Sr2PdGe (Amm2)

Sr2PdGe was modelled from Ba2PdGe (Amm2) by replacing Ba by Sr.

Our DFT code relaxed the cell in r2SCAN, with our DFT code's soft PAW datasets, plane waves to 500 eV, Gaussian smearing of 0.1 eV. A copy was also relaxed with PBEsol (our DFT code).

Computing times, on virtual CPUs of a shared AMD EPYC server
Method | k-points | One run
r2SCAN (our DFT code) | 8×9×9 | 79 s on 1 CPU
PBEsol (our DFT code) | 8×9×9 | 49 s on 1 CPU
SCAN+rVV10 (VASP) | 8×9×9 | not given
r2SCAN+SOC (our DFT code) | 8×9×9 | 84 s on 2 CPUs
One run is the wall time to compute the 4-atom cell from scratch, at fixed geometry with those k-points, plus any analysis of its bands, orbitals and charges, which differs between methods.

The plasma energy is the unscreened one, from the bands' slopes on the Fermi surface, which was sampled on a fine grid of its own, and not on the k-mesh. It is not the plasmon's energy, which is shifted by transitions between bands. Among metals that have been measured, Drude fits to optical data mostly come within 10% of such values for simple and noble metals. They are up to about 40% lower for transition metals and their compounds, and lower still for strongly correlated ones. The mean over directions is a root mean square. The resistivity is only the part that phonons cause in a perfect, ordered crystal, by the Boltzmann equation with harmonic phonons and no thermal expansion. In tests, half of 74 compounds measured 1.1 to 2 times r2SCAN's value, or 1.2 to 2.1 times PBEsol's, in part from their defects. A quarter measured more, carbides often several times as much, and a few about a third less than was computed. The mean over directions is the inverse of the mean conductivity, and is near a polycrystal's value.

Property | r2SCAN | PBEsol
Formation energy (eV/atom) | −0.676 | −0.616
Volume per atom (Å³) | 29.00 | 28.04
Resistivity from phonons at 300 K (mean over directions), in μΩ cm | 73.4 | 59.6
Drude plasma energy (mean over directions), in eV | 2.83 | 3.12

It has no band gap in r2SCAN.

At 0 K, r2SCAN finds no imaginary vibration in a supercell of 48 atoms.

data_Sr2PdGe
_symmetry_space_group_name_H-M 'Amm2'
_symmetry_Int_Tables_number 38
_cell_length_a 4.578
_cell_length_b 4.796
_cell_length_c 10.568
_cell_angle_alpha 90
_cell_angle_beta 90
_cell_angle_gamma 90
loop_
_atom_site_label
_atom_site_fract_x
_atom_site_fract_y
_atom_site_fract_z
Ge1 0.5 0 0.4009
Pd1 0 0 0.3038
Sr1 0 0 0.9975
Sr2 0.5 0 0.7086